BaGe3Si (I4mm)

This crystal was modelled from BaGa3Si (I4mm) by replacing Ga by Ge.

Method
Our DFT code relaxed the cell in r2SCAN, with our DFT code's soft PAW datasets, plane waves to 500 eV, Gaussian smearing of 0.1 eV. A copy was also relaxed with PBEsol (our DFT code).

Computing times, on virtual CPUs of a shared AMD EPYC server
Method | k-points | One run
r2SCAN (our DFT code) | 9×9×9 | 73 s on 1 CPU
PBEsol (our DFT code) | 9×9×9 | 47 s on 1 CPU
SCAN (VASP) | 9×9×9 | not given
MS0 (VASP) | 9×9×9 | not given
HSE06 (our DFT code) | 7×7×7 | 67 s on 4 CPUs
One run is the wall time to compute the 5-atom cell from scratch, at fixed geometry with those k-points, plus any analysis of its bands, orbitals and charges, which differs between methods.

The plasma energy is the unscreened one, from the bands' slopes on the Fermi surface, which was sampled on a fine grid of its own, and not on the k-mesh. It is not the plasmon's energy, which is shifted by transitions between bands. Among metals that have been measured, Drude fits to optical data mostly come within 10% of such values for simple and noble metals. They are up to about 40% lower for transition metals and their compounds, and lower still for strongly correlated ones. The mean over directions is a root mean square, and can be far from the value in any one direction: here the values in the basal plane and along c differ by a factor of up to 1.8. The product ρλ of resistivity and mean free path follows from the Fermi surface alone, which was sampled on a fine grid of its own, and not on the k-mesh. It assumes one mean free path λ for all electrons, and gives neither ρ nor λ by itself. The smaller it is, the less resistivity a thin film's or wire's surfaces add. As a guide to real films it is rough: among metals that have been measured, fits to resistivity against thickness match it for some, and are larger for most, at times tenfold. The mean over directions is a harmonic one, and can be far from the value in any one direction: here the values in the basal plane and along c differ by a factor of up to 2.0.

Structure
Tetragonal, I4mm (No. 107), with a = 4.690 Å, c = 10.845 Å
Si 2a (0, 0, 0.3468)
Ge 2a (0, 0, 0.6445), 4b (0, 1/2, 0.2558)
Ba 2a (0, 0, 0.0034)

Properties
Property | r2SCAN | PBEsol
Formation energy (eV/atom) | −0.182 | −0.263
Volume per atom (Å³) | 23.86 | 22.75
Drude plasma energy (mean over directions), in eV | 6.27 | 5.65
Resistivity times mean free path, ρλ (mean over directions), in 10⁻¹⁶ Ω m² | 12.6 | 13.8

It has no band gap in r2SCAN. It has none in HSE06 either.

Stability
At 0 K, PBEsol finds almost no stiffness against one strain, though PBEsol in the program GPAW finds no imaginary vibration at the zone centre.